Relaxed structures: Mn6Ga2CN

A uniaxial stress strained Mn6Ga2CN along [001]. Positive strain is tensile. The atoms and the rest of the lattice relaxed, so that the only stress is the imposed one.

Mn6Ga2CN (P4/mmm), -0.75% uniaxial strain along [001], spin-polarized, relaxed in PBE (VASP):
{"group": "P4/mmm", "cell": {"a": 3.796, "c": 7.525}, "sites": [["C", "1d", 0.5, 0.5, 0.5], ["Ga", "2g", 0, 0, 0.2529], ["Mn", "2e", 0, 0.5, 0.5], ["Mn", "2f", 0, 0.5, 0], ["Mn", "2h", 0.5, 0.5, 0.248], ["N", "1c", 0.5, 0.5, 0]]}

Mn6Ga2CN (P4/mmm), -1.5% uniaxial strain along [001], spin-polarized, relaxed in PBE (VASP):
{"group": "P4/mmm", "cell": {"a": 3.802, "c": 7.468}, "sites": [["C", "1d", 0.5, 0.5, 0.5], ["Ga", "2g", 0, 0, 0.2529], ["Mn", "2e", 0, 0.5, 0.5], ["Mn", "2f", 0, 0.5, 0], ["Mn", "2h", 0.5, 0.5, 0.248], ["N", "1c", 0.5, 0.5, 0]]}

Mn6Ga2CN (P4/mmm), -2.25% uniaxial strain along [001], spin-polarized, relaxed in PBE (VASP):
{"group": "P4/mmm", "cell": {"a": 3.808, "c": 7.411}, "sites": [["C", "1d", 0.5, 0.5, 0.5], ["Ga", "2g", 0, 0, 0.2528], ["Mn", "2e", 0, 0.5, 0.5], ["Mn", "2f", 0, 0.5, 0], ["Mn", "2h", 0.5, 0.5, 0.2481], ["N", "1c", 0.5, 0.5, 0]]}

Mn6Ga2CN (P4/mmm), -2.25% uniaxial strain along [001], other dimensions held, spin-polarized, relaxed in PBE (VASP):
{"group": "P4/mmm", "cell": {"a": 3.791, "c": 7.411}, "sites": [["C", "1d", 0.5, 0.5, 0.5], ["Ga", "2g", 0, 0, 0.2528], ["Mn", "2e", 0, 0.5, 0.5], ["Mn", "2f", 0, 0.5, 0], ["Mn", "2h", 0.5, 0.5, 0.2481], ["N", "1c", 0.5, 0.5, 0]]}
